Relaxed structures: Hf2TaNbN4

One point defect at a time was put into Hf2TaNbN4: N vacancy (next to 3 Hf and 3 Ta); Nb vacancy. The perfect cell has 32 atoms. Its lattice was held, and the atoms relaxed.

A neutral N vacancy (next to 3 Hf and 3 Ta) in Hf2TaNbN4 (P3m1), 32-atom cell, relaxed in PBE (VASP):
{"group": "P3m1", "cell": {"a": 6.12, "c": 11.031}, "sites": [["Hf", "1b", "1/3", "2/3", 0.1261], ["Hf", "1c", "2/3", "1/3", 0.8758], ["Hf", "3d", 0.1665, 0.3329, 0.8776], ["Hf", "3d", 0.3372, 0.1686, 0.1243], ["N", "1a", 0, 0, 0.0043], ["N", "1a", 0, 0, 0.4953], ["N", "1a", 0, 0, 0.7464], ["N", "3d", 0.0001, 0.5, 0.2549], ["N", "3d", 0.0009, 0.5005, 0.0011], ["N", "3d", 0.5001, 0.0001, 0.7462], ["N", "3d", 0.5011, 0.0022, 0.4988], ["Nb", "1b", "1/3", "2/3", 0.6251], ["Nb", "3d", 0.3333, 0.1666, 0.6245], ["Ta", "1c", "2/3", "1/3", 0.3737], ["Ta", "3d", 0.1676, 0.3353, 0.3726]]}

A neutral Nb vacancy in Hf2TaNbN4 (P3m1), 32-atom cell, relaxed in PBE (VASP):
{"group": "P3m1", "cell": {"a": 6.12, "c": 11.031}, "sites": [["Hf", "1b", "1/3", "2/3", 0.1229], ["Hf", "1c", "2/3", "1/3", 0.8778], ["Hf", "3d", 0.1686, 0.3371, 0.8692], ["Hf", "3d", 0.3326, 0.1663, 0.1234], ["N", "1a", 0, 0, 0.2567], ["N", "1a", 0, 0, 0.5017], ["N", "1a", 0, 0, 0.7441], ["N", "1a", 0, 0, 0.9988], ["N", "3d", 0.0034, 0.5017, 0.9998], ["N", "3d", 0.0034, 0.5017, 0.2548], ["N", "3d", 0.5065, 0.013, 0.748], ["N", "3d", 0.5073, 0.0145, 0.4965], ["Nb", "3d", 0.3467, 0.1734, 0.6272], ["Ta", "1c", "2/3", "1/3", 0.3738], ["Ta", "3d", 0.1683, 0.3366, 0.3806]]}
